Computed properties of Pd4Bi4Te3Se (R3)

Pd4Bi4Te3Se was built from PdSbSe (P213) by replacing Sb by Bi, then replacing 75% of the Se by Te in an ordered pattern.

Method
Structure relaxed by r2SCAN in the program VASP. Relaxed separately: PBEsol (VASP) and the machine-learned potential PET-MAD-S 1.6.

Computing times, on virtual CPUs of a shared Intel Xeon server
Method | k-points | One run
r2SCAN (VASP) | 5×5×5 | 4.4 min on 2 CPUs
PBEsol (VASP) | 5×5×5 | 4.4 min on 1 CPU
SCAN (VASP) | 5×5×5 | 8.3 min on 2 CPUs
PET-MAD-S 1.6 | n/a | under 1 s on 1 CPU
One run is the wall time to compute the 12-atom cell from scratch, at fixed geometry with those k-points, plus any analysis of its bands, orbitals and charges, which differs between methods.

The density of states is a broadened average over interpolated bands, and can be 20% or more from the value at the Fermi level itself.

Structure
data_Pd4Bi4Te3Se
_symmetry_space_group_name_H-M 'R3'
_symmetry_Int_Tables_number 146
_cell_length_a 9.437
_cell_length_b 9.437
_cell_length_c 11.575
_cell_angle_alpha 90
_cell_angle_beta 90
_cell_angle_gamma 120
loop_
_atom_site_label
_atom_site_fract_x
_atom_site_fract_y
_atom_site_fract_z
Te1 0.0006 0.25 0.125
Se1 0 0 0.6295
Pd1 0 0 0.2464
Pd2 0.0064 0.4982 0.252
Bi1 0.0779 0.6566 0.0403
Bi2 0 0 0.8721

Properties
Property | r2SCAN | PBEsol | PET-MAD-S 1.6
Formation energy (eV/atom) | −0.358 | −0.361 | −0.372
Volume per atom (Å³) | 24.80 | 23.92 | 24.85
Bulk modulus (GPa) | n/a | n/a | 74
Density of states within 0.4 eV of E_F (states/eV per atom) | 0.41 | 0.43 | n/a

It has no band gap in r2SCAN.

Stability
At 0 K, PET-MAD-S 1.6 finds no imaginary vibration at the zone centre. Its r2SCAN energy of mixing from PdBiSe and PdBiTe in the P213 structure is +8 meV/atom.